Relaxed structures: Li3NbS4

The amount of As in Li3NbS4 was varied, by putting it in place of one S atom in cells of 32, 16 and 8 atoms. In each cell the atoms and the lattice relaxed.

As substituting for S in Li3NbS4 (P-43m), 6.25% As, spin-polarized, relaxed in r2SCAN (VASP) (doubtful):
{"group": "R3m", "cell": {"a": 17.23, "c": 10.414}, "sites": [["As", "3a", 0, 0, 0.7628], ["Li", "9b", 0.0834, 0.1667, 0.1634], ["Li", "9b", 0.1774, 0.0887, 0.8439], ["Li", "18c", 0.0863, 0.4188, 0.1666], ["Nb", "3a", 0, 0, 0.9989], ["Nb", "9b", 0.0022, 0.5011, 0.9995], ["S", "9b", 0.0001, 0.5, 0.7816], ["S", "9b", 0.0937, 0.1873, 0.4039], ["S", "9b", 0.1439, 0.0719, 0.0729], ["S", "18c", 0.0937, 0.4024, 0.4071]]}

As substituting for S in Li3NbS4 (P-43m), 6.25% As, spin-polarized, relaxed in PBEsol (VASP):
{"group": "R3m", "cell": {"a": 17.086, "c": 10.389}, "sites": [["As", "3a", 0, 0, 0.7642], ["Li", "9b", 0.0835, 0.167, 0.1639], ["Li", "9b", 0.1771, 0.0885, 0.8443], ["Li", "18c", 0.0855, 0.4182, 0.1662], ["Nb", "3a", 0, 0, 0.0003], ["Nb", "9b", 0.0014, 0.5007, 0.9991], ["S", "9b", 0.0937, 0.1873, 0.4038], ["S", "9b", 0.1448, 0.0724, 0.0739], ["S", "9b", 0.1668, 0.3335, 0.1145], ["S", "18c", 0.0936, 0.4037, 0.4066]]}

As substituting for S in Li3NbS4 (P-43m), 12.5% As, spin-polarized, relaxed in r2SCAN (VASP) (doubtful):
{"group": "R3m", "cell": {"a": 8.626, "c": 20.882}, "sites": [["As", "3a", 0, 0, 0.6184], ["Li", "9b", 0.1674, 0.3349, 0.0842], ["Li", "9b", 0.1774, 0.3548, 0.5778], ["Nb", "3a", 0, 0, 0.0017], ["Nb", "3a", 0, 0, 0.5006], ["S", "3a", 0, 0, 0.1101], ["S", "9b", 0.0459, 0.523, 0.1301], ["S", "9b", 0.0476, 0.5238, 0.6308]]}

As substituting for S in Li3NbS4 (P-43m), 12.5% As, spin-polarized, relaxed in PBEsol (VASP):
{"group": "R3m", "cell": {"a": 8.541, "c": 20.802}, "sites": [["As", "3a", 0, 0, 0.6185], ["Li", "9b", 0.1668, 0.3336, 0.0843], ["Li", "9b", 0.1765, 0.353, 0.578], ["Nb", "3a", 0, 0, 0.0015], ["Nb", "3a", 0, 0, 0.5003], ["S", "3a", 0, 0, 0.1102], ["S", "9b", 0.0438, 0.5219, 0.13], ["S", "9b", 0.0453, 0.5226, 0.6309]]}

As substituting for S in Li3NbS4 (P-43m), 25% As, spin-polarized, relaxed in r2SCAN (VASP) (doubtful):
{"group": "R3m", "cell": {"a": 8.735, "c": 10.355}, "sites": [["As", "3a", 0, 0, 0.7587], ["Li", "9b", 0.1768, 0.3536, 0.8426], ["Nb", "3a", 0, 0, 0.9959], ["S", "9b", 0.0502, 0.5251, 0.7393]]}

As substituting for S in Li3NbS4 (P-43m), 25% As, spin-polarized, relaxed in PBEsol (VASP):
{"group": "R3m", "cell": {"a": 8.593, "c": 10.379}, "sites": [["As", "3a", 0, 0, 0.7601], ["Li", "9b", 0.1764, 0.3527, 0.8421], ["Nb", "3a", 0, 0, 0.9965], ["S", "9b", 0.046, 0.523, 0.739]]}
